Relaxed structures: MgCuSb

Films of MgCuSb with (110) faces were cut to different thicknesses. Each has the bulk's composition, and bare surfaces. The in-plane lattice was held at the bulk's, and all atoms relaxed.

The (110) surface of MgCuSb (F-43m), 4.4 Å film, relaxed in r2SCAN (VASP):
6
Lattice="6.186 0 0 0 4.3742 0 0 0 15.1802" pbc="T T F"
Sb 3.16 2.187 6.466
Cu 4.59 0 6.596
Mg 6.168 2.187 6.581
Mg 3.075 0 8.599
Cu 1.497 2.187 8.584
Sb 0.067 0 8.714

The (110) surface of MgCuSb (F-43m), 4.4 Å film, relaxed in PBEsol (VASP):
6
Lattice="6.1665 0 0 0 4.3604 0 0 0 15.1802" pbc="T T F"
Sb 3.147 2.18 6.489
Mg 6.162 2.18 6.539
Cu 4.565 0 6.597
Mg 3.079 0 8.642
Cu 1.482 2.18 8.583
Sb 0.064 0 8.691

The (110) surface of MgCuSb (F-43m), 6.5 Å film, relaxed in r2SCAN (VASP):
9
Lattice="6.186 0 0 0 4.3742 0 0 0 17.3604" pbc="T T F"
Sb 3.112 2.187 6.322
Cu 4.504 0 6.619
Mg 0.008 2.187 6.576
Sb 0.079 0 8.68
Mg 3.082 0 8.68
Cu 1.695 2.187 8.68
Cu 4.504 0 10.741
Mg 0.008 2.187 10.784
Sb 3.112 2.187 11.038

The (110) surface of MgCuSb (F-43m), 6.5 Å film, relaxed in PBEsol (VASP):
9
Lattice="6.1665 0 0 0 4.3604 0 0 0 17.3604" pbc="T T F"
Sb 3.1 2.18 6.34
Mg 0.019 2.18 6.546
Cu 4.5 0 6.621
Sb 0.063 0 8.68
Mg 3.067 0 8.68
Cu 1.67 2.18 8.68
Cu 4.5 0 10.74
Mg 0.019 2.18 10.815
Sb 3.1 2.18 11.02

The (110) surface of MgCuSb (F-43m), 8.7 Å film, relaxed in r2SCAN (VASP):
12
Lattice="6.186 0 0 0 4.3742 0 0 0 19.5406" pbc="T T F"
Sb 3.088 2.187 6.412
Cu 4.506 0 6.614
Mg 0.012 2.187 6.558
Sb 0.066 0 8.618
Mg 3.089 0 8.678
Cu 1.612 2.187 8.735
Cu 4.705 0 10.805
Sb 3.159 2.187 10.922
Mg 6.182 2.187 10.863
Cu 1.413 2.187 12.926
Mg 3.105 0 12.983
Sb 6.181 0 13.129

The (110) surface of MgCuSb (F-43m), 8.7 Å film, relaxed in PBEsol (VASP):
12
Lattice="6.1665 0 0 0 4.3604 0 0 0 19.5406" pbc="T T F"
Sb 3.077 2.18 6.432
Mg 0.021 2.18 6.521
Cu 4.501 0 6.609
Sb 0.055 0 8.618
Mg 3.081 0 8.686
Cu 1.598 2.18 8.73
Cu 4.681 0 10.81
Sb 3.139 2.18 10.922
Mg 6.164 2.18 10.855
Cu 1.417 2.18 12.931
Mg 3.104 0 13.02
Sb 6.16 0 13.109

The (110) surface of MgCuSb (F-43m), 10.9 Å film, relaxed in r2SCAN (VASP):
15
Lattice="6.186 0 0 0 4.3742 0 0 0 21.7208" pbc="T T F"
Sb 3.067 2.187 6.355
Mg 6.179 2.187 6.542
Cu 4.485 0 6.609
Sb 0.05 0 8.631
Mg 3.083 0 8.671
Cu 1.62 2.187 8.691
Cu 4.676 0 10.86
Mg 0.059 2.187 10.86
Sb 3.146 2.187 10.86
Cu 1.62 2.187 13.029
Sb 0.05 0 13.089
Mg 3.083 0 13.05
Cu 4.485 0 15.112
Mg 6.179 2.187 15.179
Sb 3.067 2.187 15.366

The (110) surface of MgCuSb (F-43m), 10.9 Å film, relaxed in PBEsol (VASP):
15
Lattice="6.1665 0 0 0 4.3604 0 0 0 21.7208" pbc="T T F"
Sb 3.057 2.18 6.377
Mg 0.004 2.18 6.507
Cu 4.483 0 6.61
Sb 0.041 0 8.633
Mg 3.075 0 8.679
Cu 1.604 2.18 8.689
Cu 4.662 0 10.86
Mg 0.056 2.18 10.86
Sb 3.129 2.18 10.86
Mg 3.075 0 13.042
Cu 1.604 2.18 13.032
Sb 0.041 0 13.087
Cu 4.483 0 15.111
Mg 0.004 2.18 15.214
Sb 3.057 2.18 15.343
